Relaxed structures: RhCo

Films of RhCo with (100) faces were cut to different thicknesses. Each has the bulk's composition, and bare surfaces. Indices refer to the conventional cell of the ordered crystal (C2/m). On the hexagonal axes of the simpler crystal in which Co and Rh aren't told apart, (100) is of the type {0001}. The in-plane lattice was held at the bulk's, and all atoms relaxed.

The (100) surface of RhCo (C2/m), 4.2 Å film, spin-polarized, relaxed in PBEsol:
4
Lattice="4.4618 0 0 0 2.6222 0 0 0 15.1388" pbc="T T F"
Rh 3.711 1.311 6.521
Co 1.441 0 6.634
Co 0.754 1.311 8.505
Rh 2.947 0 8.617

The (100) surface of RhCo (C2/m), 8.3 Å film, spin-polarized, relaxed in PBEsol:
8
Lattice="4.4618 0 0 0 2.6222 0 0 0 19.3002" pbc="T T F"
Rh 3.771 1.311 6.496
Co 1.503 0 6.637
Co 0.774 1.311 8.538
Rh 3.032 0 8.641
Rh 1.359 0 10.659
Co 3.618 1.311 10.762
Co 2.889 0 12.663
Rh 0.62 1.311 12.804

The (100) surface of RhCo (C2/m), 12.5 Å film, spin-polarized, relaxed in PBEsol:
12
Lattice="4.4618 0 0 0 2.6222 0 0 0 23.4617" pbc="T T F"
Rh 3.74 1.311 6.504
Co 1.465 0 6.649
Rh 3.004 0 8.636
Co 0.74 1.311 8.557
Rh 1.42 0 10.662
Co 3.669 1.311 10.725
Co 2.917 0 12.737
Rh 0.705 1.311 12.8
Rh 3.583 1.311 14.826
Co 1.385 0 14.905
Co 0.66 1.311 16.813
Rh 2.847 0 16.957

The (100) surface of RhCo (C2/m), 16.6 Å film, spin-polarized, relaxed in PBEsol:
16
Lattice="4.4618 0 0 0 2.6222 0 0 0 27.6232" pbc="T T F"
Rh 3.743 1.311 6.504
Co 1.47 0 6.649
Rh 3.01 0 8.638
Co 0.744 1.311 8.553
Rh 1.413 0 10.66
Co 3.661 1.311 10.734
Co 2.909 0 12.737
Rh 0.701 1.311 12.798
Rh 3.62 1.311 14.826
Co 1.412 0 14.886
Co 0.66 1.311 16.889
Rh 2.907 0 16.963
Rh 1.311 0 18.985
Co 3.576 1.311 19.071
Co 2.851 0 20.974
Rh 0.578 1.311 21.119
